Relaxed structures: Ti2O3

Films of Ti2O3 with (0001) faces were cut to different thicknesses. Each has the bulk's composition, and bare surfaces. The in-plane lattice was held at the bulk's, and all atoms relaxed.

Ti2O3 (R-3c), relaxed in LDA (Quantum ESPRESSO):
{"group": "R-3c", "cell": {"a": 4.999, "c": 13.775}, "sites": [["O", "18e", 0, 0.3115, 0.75], ["Ti", "12c", 0, 0, 0.1544]]}

The (0001) surface of Ti2O3 (R-3c), 4.6 Å film, relaxed in LDA (Quantum ESPRESSO):
10
Lattice="4.9982 0 0 -2.4991 4.3286 0 0 0 17.2458" pbc="T T F"
Ti 0 2.886 7.257
O 3.403 0.124 7.437
O 0.904 1.319 7.437
O 3.19 2.886 7.437
Ti 0 0 8.623
Ti 2.499 1.443 8.623
O 1.595 0.124 9.808
O 4.094 1.319 9.808
O 1.809 2.886 9.808
Ti 0 2.886 9.989

The (0001) surface of Ti2O3 (R-3c), 6.9 Å film, relaxed in LDA (Quantum ESPRESSO):
15
Lattice="4.9982 0 0 -2.4991 4.3286 0 0 0 19.5386" pbc="T T F"
Ti 0 2.886 6.988
O 3.332 0.088 7.46
O 0.91 1.399 7.46
O 3.256 2.841 7.46
Ti 0 0 8.507
Ti 2.499 1.443 8.691
O 1.619 0 9.769
O -0.809 1.402 9.769
O 1.69 2.927 9.769
Ti 0 2.886 10.847
Ti 0 0 11.031
O 0.757 1.487 12.078
O -1.589 2.929 12.078
O 0.833 4.24 12.078
Ti 2.499 1.443 12.551

The (0001) surface of Ti2O3 (R-3c), 9.2 Å film, relaxed in LDA (Quantum ESPRESSO):
20
Lattice="4.9982 0 0 -2.4991 4.3286 0 0 0 21.8315" pbc="T T F"
Ti 0 2.886 6.968
O 3.325 0.087 7.463
O 0.912 1.406 7.463
O 3.261 2.836 7.463
Ti 0 0 8.501
Ti 2.499 1.443 8.702
O 1.579 0.022 9.772
O 4.189 1.356 9.772
O 1.729 2.95 9.772
Ti 0 2.886 10.73
Ti 0 0 11.101
O 0.809 1.53 12.059
O -1.579 2.863 12.059
O 0.77 4.264 12.059
Ti 2.499 1.443 13.13
Ti 0 2.886 13.33
O 1.738 0.049 14.369
O 4.087 1.48 14.369
O 1.673 2.799 14.369
Ti 0 0 14.864

The (0001) surface of Ti2O3 (R-3c), 11.5 Å film, relaxed in LDA (Quantum ESPRESSO):
25
Lattice="4.9982 0 0 -2.4991 4.3286 0 0 0 24.1244" pbc="T T F"
Ti 0 2.886 6.969
O 3.325 0.088 7.459
O 0.913 1.405 7.459
O 3.259 2.835 7.459
Ti 0 0 8.496
Ti 2.499 1.443 8.697
O 1.578 0.022 9.772
O 4.19 1.356 9.772
O 1.729 2.951 9.772
Ti 0 2.886 10.739
Ti 0 0 11.099
O 0.778 1.539 12.062
O -1.555 2.886 12.062
O 0.778 4.232 12.062
Ti 2.499 1.443 13.026
Ti 0 2.886 13.385
O 1.691 0.087 14.353
O 4.078 1.421 14.353
O 1.729 2.821 14.353
Ti 0 0 15.427
Ti 2.499 1.443 15.629
O 3.412 0.038 16.665
O 0.826 1.355 16.665
O 3.259 2.936 16.665
Ti 0 2.886 17.156
